Relaxed structures: SnGe11

In SnGe11, one Ge atom in 44 (site 1 of 11) was replaced by Al, P or Sb. All runs used one cell of 48 atoms, in which the atoms and the lattice relaxed.

Al substituting for Ge (site 1 of 11) in SnGe11 (Pm), 1 in 44, relaxed in r2SCAN:
48
Lattice="7.0523 8.1226 -0.0085 7.0523 -8.1226 -0.0085 -7.0403 0 -9.9766" pbc="T T T"
Ge -0.019 -4.05 -9.932
Al -0.006 0 -9.936
Ge 7.055 0 -9.948
Ge -0.019 4.05 -9.932
Ge 2.374 -4.04 -9.233
Ge 5.885 -2.033 -9.159
Ge -4.661 0 -9.213
Ge 2.382 0 -9.232
Ge 5.885 2.033 -9.159
Ge 2.374 4.04 -9.233
Ge -1.191 -2.026 -9.145
Ge -1.191 2.026 -9.145
Ge 2.463 -4.046 -6.78
Ge -4.591 0 -6.759
Ge 2.477 0 -6.788
Ge 2.463 4.046 -6.78
Ge -1.275 -2.051 -6.701
Ge 5.795 -2.028 -6.702
Ge 5.795 2.028 -6.702
Ge -1.275 2.051 -6.701
Sn 1.192 -6.079 -5.822
Ge 4.703 -4.051 -5.818
Sn 1.174 -2.019 -5.819
Ge -2.336 0 -5.83
Ge 4.704 0 -5.827
Sn 1.174 2.019 -5.819
Ge 4.703 4.051 -5.818
Sn 1.192 6.079 -5.822
Ge 4.721 0 -3.35
Ge 4.698 -4.055 -3.332
Ge -2.352 0 -3.34
Ge 4.698 4.055 -3.332
Ge 1.176 -2.034 -3.196
Ge 8.221 -2.017 -3.218
Ge 1.176 2.034 -3.196
Ge 8.221 2.017 -3.218
Ge 3.542 -6.092 -2.499
Ge 3.547 -2.021 -2.489
Ge 3.547 2.021 -2.489
Ge 3.542 6.092 -2.499
Ge 7.034 -4.053 -2.432
Ge -0.02 0 -2.429
Ge 7.028 0 -2.427
Ge 7.034 4.053 -2.432
Ge 3.543 -2.05 -0.029
Ge 10.616 -2.013 -0.047
Ge 10.616 2.013 -0.047
Ge 3.543 2.05 -0.029

Al substituting for Ge (site 1 of 11) in SnGe11 (Pm), 1 in 44, relaxed in PBEsol:
48
Lattice="7.0486 8.1182 -0.0084 7.0486 -8.1182 -0.0084 -7.0368 0 -9.9737" pbc="T T T"
Ge -0.02 -4.047 -9.929
Al -0.006 0 -9.93
Ge 7.051 0 -9.945
Ge -0.02 4.047 -9.929
Ge 2.371 -4.036 -9.234
Ge -4.66 0 -9.213
Ge 2.381 0 -9.234
Ge 2.371 4.036 -9.234
Ge -1.165 -6.086 -9.148
Ge -1.192 -2.025 -9.142
Ge -1.192 2.025 -9.142
Ge -1.165 6.086 -9.148
Ge 2.463 -4.043 -6.781
Ge -4.588 0 -6.758
Ge 2.476 0 -6.789
Ge 2.463 4.043 -6.781
Ge -1.276 -2.051 -6.698
Ge 5.792 -2.027 -6.699
Ge 5.792 2.027 -6.699
Ge -1.276 2.051 -6.698
Sn 1.191 -6.074 -5.818
Ge 4.701 -4.048 -5.812
Sn 1.172 -2.017 -5.815
Ge -2.333 0 -5.826
Ge 4.703 0 -5.822
Sn 1.172 2.017 -5.815
Ge 4.701 4.048 -5.812
Sn 1.191 6.074 -5.818
Ge 4.696 -4.052 -3.329
Ge -2.35 0 -3.339
Ge 4.72 0 -3.348
Ge 4.696 4.052 -3.329
Ge 1.175 -2.033 -3.194
Ge 8.217 -2.016 -3.215
Ge 1.175 2.033 -3.194
Ge 8.217 2.016 -3.215
Ge 3.541 -6.089 -2.5
Ge 3.546 -2.019 -2.489
Ge 3.546 2.019 -2.489
Ge 3.541 6.089 -2.5
Ge 7.029 -4.05 -2.432
Ge -0.022 0 -2.429
Ge 7.023 0 -2.424
Ge 7.029 4.05 -2.432
Ge 3.54 -2.049 -0.029
Ge 10.613 -2.012 -0.049
Ge 3.54 2.049 -0.029
Ge 10.613 2.012 -0.049

P substituting for Ge (site 1 of 11) in SnGe11 (Pm), 1 in 44, relaxed in r2SCAN:
48
Lattice="7.0584 8.1427 0.0062 7.0584 -8.1427 0.0062 -7.0672 0 -9.9784" pbc="T T T"
Ge -0.008 -4.076 -9.94
P -0.021 0 -9.932
Ge 7.028 0 -9.926
Ge -0.008 4.076 -9.94
Ge 2.379 -4.094 -9.19
Ge -1.186 -2.014 -9.155
Ge -4.699 0 -9.209
Ge 2.346 0 -9.203
Ge -1.186 2.014 -9.155
Ge 2.379 4.094 -9.19
Ge 5.836 -2.035 -9.127
Ge 5.836 2.035 -9.127
Ge -4.614 0 -6.751
Ge 2.442 -4.089 -6.733
Ge -1.257 -2.012 -6.688
Ge 5.781 -2.038 -6.675
Ge 2.431 0 -6.738
Ge -1.257 2.012 -6.688
Ge 5.781 2.038 -6.675
Ge 2.442 4.089 -6.733
Ge 4.702 -4.083 -5.841
Sn 1.18 -2.044 -5.804
Sn 8.219 -2.02 -5.785
Ge -2.367 0 -5.822
Ge 4.698 0 -5.828
Sn 1.18 2.044 -5.804
Sn 8.219 2.02 -5.785
Ge 4.702 4.083 -5.841
Ge 4.706 -4.078 -3.344
Ge -2.356 0 -3.331
Ge 4.686 0 -3.322
Ge 4.706 4.078 -3.344
Ge 1.17 -2.033 -3.186
Ge 8.232 -2.042 -3.153
Ge 1.17 2.033 -3.186
Ge 8.232 2.042 -3.153
Ge 3.549 -6.105 -2.493
Ge 3.542 -2.044 -2.506
Ge 3.542 2.044 -2.506
Ge 3.549 6.105 -2.493
Ge 7.031 -4.079 -2.425
Ge -0.025 0 -2.427
Ge 7.029 0 -2.386
Ge 7.031 4.079 -2.425
Ge 3.555 -2.013 -0.055
Ge 3.555 2.013 -0.055
Ge 10.586 -2.051 -0.035
Ge 10.586 2.051 -0.035

P substituting for Ge (site 1 of 11) in SnGe11 (Pm), 1 in 44, relaxed in PBEsol:
48
Lattice="7.0518 8.1388 0.007 7.0518 -8.1388 0.007 -7.0616 0 -9.9737" pbc="T T T"
Ge -0.009 -4.076 -9.934
P -0.021 0 -9.927
Ge 7.018 0 -9.919
Ge -0.009 4.076 -9.934
Ge 2.376 -4.097 -9.185
Ge -1.18 -2.009 -9.151
Ge -4.697 0 -9.209
Ge 2.335 0 -9.204
Ge -1.18 2.009 -9.151
Ge 2.376 4.097 -9.185
Ge 5.826 -2.033 -9.12
Ge 5.826 2.033 -9.12
Ge -4.61 0 -6.751
Ge 2.437 -4.09 -6.728
Ge -1.255 -2.009 -6.684
Ge 5.774 -2.037 -6.669
Ge 2.426 0 -6.736
Ge -1.255 2.009 -6.684
Ge 5.774 2.037 -6.669
Ge 2.437 4.09 -6.728
Ge 4.698 -4.084 -5.838
Sn 1.179 -2.044 -5.798
Sn 8.209 -2.015 -5.776
Ge -2.365 0 -5.816
Ge 4.694 0 -5.823
Sn 1.179 2.044 -5.798
Sn 8.209 2.015 -5.776
Ge 4.698 4.084 -5.838
Ge 4.703 -4.077 -3.345
Ge -2.354 0 -3.329
Ge 4.682 0 -3.32
Ge 4.703 4.077 -3.345
Ge 1.169 -2.031 -3.182
Ge 1.169 2.031 -3.182
Ge 8.224 -2.041 -3.146
Ge 8.224 2.041 -3.146
Ge 3.548 -6.101 -2.492
Ge 3.542 -2.045 -2.508
Ge 3.542 2.045 -2.508
Ge 3.548 6.101 -2.492
Ge 7.022 -4.078 -2.424
Ge -0.027 0 -2.426
Ge 7.022 0 -2.381
Ge 7.022 4.078 -2.424
Ge 3.557 -2.011 -0.057
Ge 3.557 2.011 -0.057
Ge 10.572 -2.052 -0.034
Ge 10.572 2.052 -0.034

Sb substituting for Ge (site 1 of 11) in SnGe11 (Pm), 1 in 44, relaxed in r2SCAN:
48
Lattice="7.0963 8.1832 0.0014 7.0963 -8.1832 0.0014 -7.0983 0 -10.0176" pbc="T T T"
Ge -0.006 -4.121 -9.984
Sb -0.017 0 -9.964
Ge 7.081 0 -9.977
Ge -0.006 4.121 -9.984
Ge 2.379 -4.079 -9.24
Ge 5.906 -2.037 -9.172
Ge -4.722 0 -9.235
Ge 2.552 0 -9.196
Ge 5.906 2.037 -9.172
Ge 2.379 4.079 -9.24
Ge -1.297 -2.185 -9.123
Ge -1.297 2.185 -9.123
Ge 2.469 -4.089 -6.779
Ge -4.639 0 -6.773
Ge 2.469 4.089 -6.779
Ge -1.283 -2.056 -6.668
Ge 5.822 -2.046 -6.707
Ge 2.47 0 -6.74
Ge 5.822 2.046 -6.707
Ge -1.283 2.056 -6.668
Sn 1.186 -6.13 -5.852
Ge 4.735 0 -5.851
Sn 1.186 6.13 -5.852
Ge 4.721 -4.078 -5.837
Sn 1.187 -2.055 -5.835
Ge -2.381 0 -5.849
Sn 1.187 2.055 -5.835
Ge 4.721 4.078 -5.837
Ge -2.359 0 -3.351
Ge 4.697 0 -3.36
Ge 4.725 -4.089 -3.342
Ge 4.725 4.089 -3.342
Ge 8.295 -2.077 -3.223
Ge 1.178 -2.043 -3.203
Ge 1.178 2.043 -3.203
Ge 8.295 2.077 -3.223
Ge 7.08 0 -2.599
Ge 3.574 -6.142 -2.514
Ge 3.559 -2.052 -2.507
Ge 3.559 2.052 -2.507
Ge 3.574 6.142 -2.514
Ge 7.068 -4.097 -2.443
Ge -0.02 0 -2.44
Ge 7.068 4.097 -2.443
Ge 10.698 -2.074 -0.052
Ge 10.698 2.074 -0.052
Ge 3.519 -2.051 -0.047
Ge 3.519 2.051 -0.047

Sb substituting for Ge (site 1 of 11) in SnGe11 (Pm), 1 in 44, relaxed in PBEsol:
48
Lattice="7.0889 8.1765 0.0031 7.0889 -8.1765 0.0031 -7.0933 0 -10.0115" pbc="T T T"
Ge -0.008 -4.118 -9.976
Sb -0.02 0 -9.956
Ge 7.071 0 -9.967
Ge -0.008 4.118 -9.976
Ge 2.375 -4.077 -9.235
Ge 5.897 -2.035 -9.162
Ge -4.721 0 -9.23
Ge 2.547 0 -9.19
Ge 5.897 2.035 -9.162
Ge 2.375 4.077 -9.235
Ge -1.298 -2.184 -9.115
Ge -1.298 2.184 -9.115
Ge 2.466 -4.088 -6.775
Ge -4.636 0 -6.769
Ge 2.466 4.088 -6.775
Ge -1.282 -2.053 -6.66
Ge 5.813 -2.045 -6.699
Ge 2.464 0 -6.734
Ge 5.813 2.045 -6.699
Ge -1.282 2.053 -6.66
Sn 1.182 -6.125 -5.845
Ge 4.716 -4.075 -5.829
Sn 1.185 -2.055 -5.828
Ge -2.38 0 -5.843
Ge 4.73 0 -5.843
Sn 1.185 2.055 -5.828
Ge 4.716 4.075 -5.829
Sn 1.182 6.125 -5.845
Ge -2.356 0 -3.35
Ge 4.691 0 -3.357
Ge 4.72 -4.086 -3.339
Ge 4.72 4.086 -3.339
Ge 8.286 -2.077 -3.216
Ge 1.176 -2.041 -3.2
Ge 1.176 2.041 -3.2
Ge 8.286 2.077 -3.216
Ge 7.071 0 -2.597
Ge 3.572 -6.137 -2.514
Ge 3.556 -2.05 -2.507
Ge 3.556 2.05 -2.507
Ge 3.572 6.137 -2.514
Ge 7.058 -4.095 -2.441
Ge -0.022 0 -2.439
Ge 7.058 4.095 -2.441
Ge 10.687 -2.074 -0.051
Ge 10.687 2.074 -0.051
Ge 3.515 -2.048 -0.048
Ge 3.515 2.048 -0.048
